Monoclinic Cs2TlSb from first principles

The starting structure is a calculated one from the Alexandria database (agm005596508).

HSE06: hybrid DFT (our DFT code), gave the structure
r2SCAN: meta-GGA DFT (our DFT code), relaxed for itself
PET-MAD-S 1.6: machine-learned potential, relaxed for itself
rSCAN: meta-GGA DFT (VASP), at the HSE06 geometry

Computing times, on virtual CPUs of a shared Intel Xeon server
Method | k-points | One run
HSE06 (our DFT code) | 3×5×2 | 98 s on 2 CPUs
HSE06 (VASP) | 2×4×2 | not given
r2SCAN (our DFT code) | 3×5×2 | 86 s on 1 CPU
rSCAN (VASP) | 3×5×2 | not given
MS0 (VASP) | 3×5×2 | not given
PET-MAD-S 1.6 | n/a | under 1 s on 1 CPU
One run is the wall time to compute the 8-atom cell from scratch, at fixed geometry with those k-points, plus any analysis of its bands, orbitals and charges, which differs between methods. Semilocal runs correct the energies, forces and stresses of HSE06 (VASP) for a coarse k-mesh, and a single run's time leaves them out.

Spin-orbit coupling is left out of the properties listed below, though the crystal holds Sb and Tl.

The crystal is monoclinic (P21/m). Its primitive cell in extended XYZ format, in Å:
8
Lattice="7.8709 0 -0.0003 0 4.8016 0 -3.5172 0 10.7003" pbc="T T T"
Sb -1.487 3.601 8.345
Sb 5.84 1.2 2.355
Cs 0.14 3.601 4.501
Cs 4.214 1.2 6.199
Cs 2.496 3.601 9.973
Cs 1.857 1.2 0.727
Tl 4.121 3.601 2.991
Tl 0.233 1.2 7.709

At 0 K, PBEsol in our DFT code finds no imaginary vibration at the zone centre.

Band gap (eV): HSE06 gives 0.85, r2SCAN gives 0.61, rSCAN gives 0.57
Formation energy (eV/atom): HSE06 gives −0.388, r2SCAN gives −0.475, PET-MAD-S 1.6 gives −0.480
Volume per atom (Å³): HSE06 gives 50.55, r2SCAN gives 49.95, PET-MAD-S 1.6 gives 48.72
Bulk modulus (GPa): PET-MAD-S 1.6 gives 11
Harmonic-mean electron mass (m_e): r2SCAN gives 0.760
Shear modulus (GPa): PET-MAD-S 1.6 gives 5
Debye temperature from elasticity (K): PET-MAD-S 1.6 gives 94

In HSE06 the gap is nearly direct. LDA in the program VASP disagrees on the band gap, giving 0.29 eV. Local-orbital PBEsol in the program CP2K disagrees on the band gap, giving 0.31 eV.